Relaxed structures: Pt2CuAl

In Pt2CuAl, every Al atom was replaced by Zn or Ga. Each began in the structure of Pt2CuAl, and the atoms and the lattice relaxed within its symmetry.

Pt2CuAl (P4/mmm), relaxed in OFR2 (VASP):
{"group": "P4/mmm", "cell": {"a": 3.948, "c": 3.498}, "sites": [["Al", "1c", 0.5, 0.5, 0], ["Cu", "1a", 0, 0, 0], ["Pt", "2e", 0, 0.5, 0.5]]}

Pt2CuAl (P4/mmm), relaxed in TPSS (VASP):
{"group": "P4/mmm", "cell": {"a": 3.977, "c": 3.506}, "sites": [["Al", "1c", 0.5, 0.5, 0], ["Cu", "1a", 0, 0, 0], ["Pt", "2e", 0, 0.5, 0.5]]}

Pt2CuZn (P4/mmm), relaxed in AM05 (Quantum ESPRESSO):
{"group": "P4/mmm", "cell": {"a": 3.937, "c": 3.48}, "sites": [["Cu", "1a", 0, 0, 0], ["Pt", "2e", 0, 0.5, 0.5], ["Zn", "1c", 0.5, 0.5, 0]]}

Pt2CuZn (P4/mmm), relaxed in OFR2 (VASP):
{"group": "P4/mmm", "cell": {"a": 3.951, "c": 3.499}, "sites": [["Cu", "1a", 0, 0, 0], ["Pt", "2e", 0, 0.5, 0.5], ["Zn", "1c", 0.5, 0.5, 0]]}

Pt2CuZn (P4/mmm), relaxed in TPSS (VASP):
{"group": "P4/mmm", "cell": {"a": 3.982, "c": 3.501}, "sites": [["Cu", "1a", 0, 0, 0], ["Pt", "2e", 0, 0.5, 0.5], ["Zn", "1c", 0.5, 0.5, 0]]}

Pt2CuZn (P4/mmm), relaxed in HSE06 (our DFT code):
{"group": "P4/mmm", "cell": {"a": 3.958, "c": 3.56}, "sites": [["Cu", "1a", 0, 0, 0], ["Pt", "2e", 0, 0.5, 0.5], ["Zn", "1c", 0.5, 0.5, 0]]}

Pt2CuZn (P4/mmm), relaxed in HISS (our DFT code):
{"group": "P4/mmm", "cell": {"a": 3.949, "c": 3.546}, "sites": [["Cu", "1a", 0, 0, 0], ["Pt", "2e", 0, 0.5, 0.5], ["Zn", "1c", 0.5, 0.5, 0]]}

Pt2CuGa (P4/mmm), relaxed in AM05 (Quantum ESPRESSO):
{"group": "P4/mmm", "cell": {"a": 3.932, "c": 3.539}, "sites": [["Cu", "1a", 0, 0, 0], ["Ga", "1c", 0.5, 0.5, 0], ["Pt", "2e", 0, 0.5, 0.5]]}

Pt2CuGa (P4/mmm), relaxed in TPSS (VASP):
{"group": "P4/mmm", "cell": {"a": 3.977, "c": 3.552}, "sites": [["Cu", "1a", 0, 0, 0], ["Ga", "1c", 0.5, 0.5, 0], ["Pt", "2e", 0, 0.5, 0.5]]}

Pt2CuGa (P4/mmm), relaxed in HISS (our DFT code):
{"group": "P4/mmm", "cell": {"a": 3.976, "c": 3.508}, "sites": [["Cu", "1a", 0, 0, 0], ["Ga", "1c", 0.5, 0.5, 0], ["Pt", "2e", 0, 0.5, 0.5]]}

Pt2CuGa (P4/mmm), held on the lattice of Pt2CuAl, relaxed in r2SCAN (our DFT code):
{"group": "P4/mmm", "cell": {"a": 3.967, "c": 3.495}, "sites": [["Cu", "1a", 0, 0, 0], ["Ga", "1c", 0.5, 0.5, 0], ["Pt", "2e", 0, 0.5, 0.5]]}

Pt2CuGa (P4/mmm), held on the lattice of Pt2CuAl, relaxed in PBEsol (our DFT code):
{"group": "P4/mmm", "cell": {"a": 3.942, "c": 3.503}, "sites": [["Cu", "1a", 0, 0, 0], ["Ga", "1c", 0.5, 0.5, 0], ["Pt", "2e", 0, 0.5, 0.5]]}

Pt2CuGa (P4/mmm), held on the lattice of Pt2CuAl, relaxed in AM05 (Quantum ESPRESSO):
{"group": "P4/mmm", "cell": {"a": 3.932, "c": 3.499}, "sites": [["Cu", "1a", 0, 0, 0], ["Ga", "1c", 0.5, 0.5, 0], ["Pt", "2e", 0, 0.5, 0.5]]}

Pt2CuGa (P4/mmm), held on the lattice of Pt2CuAl, relaxed in OFR2 (VASP):
{"group": "P4/mmm", "cell": {"a": 3.948, "c": 3.498}, "sites": [["Cu", "1a", 0, 0, 0], ["Ga", "1c", 0.5, 0.5, 0], ["Pt", "2e", 0, 0.5, 0.5]]}

Pt2CuGa (P4/mmm), held on the lattice of Pt2CuAl, relaxed in TPSS (VASP):
{"group": "P4/mmm", "cell": {"a": 3.977, "c": 3.506}, "sites": [["Cu", "1a", 0, 0, 0], ["Ga", "1c", 0.5, 0.5, 0], ["Pt", "2e", 0, 0.5, 0.5]]}

Pt2CuGa (P4/mmm), held on the lattice of Pt2CuAl, relaxed in HSE06 (our DFT code):
{"group": "P4/mmm", "cell": {"a": 3.977, "c": 3.482}, "sites": [["Cu", "1a", 0, 0, 0], ["Ga", "1c", 0.5, 0.5, 0], ["Pt", "2e", 0, 0.5, 0.5]]}

Pt2CuGa (P4/mmm), held on the lattice of Pt2CuAl, relaxed in HISS (our DFT code):
{"group": "P4/mmm", "cell": {"a": 3.971, "c": 3.463}, "sites": [["Cu", "1a", 0, 0, 0], ["Ga", "1c", 0.5, 0.5, 0], ["Pt", "2e", 0, 0.5, 0.5]]}

Pt2CuGa (P4/mmm), held on the lattice of Pt2CuAl, relaxed in LDA (SIESTA):
{"group": "P4/mmm", "cell": {"a": 3.919, "c": 3.468}, "sites": [["Cu", "1a", 0, 0, 0], ["Ga", "1c", 0.5, 0.5, 0], ["Pt", "2e", 0, 0.5, 0.5]]}
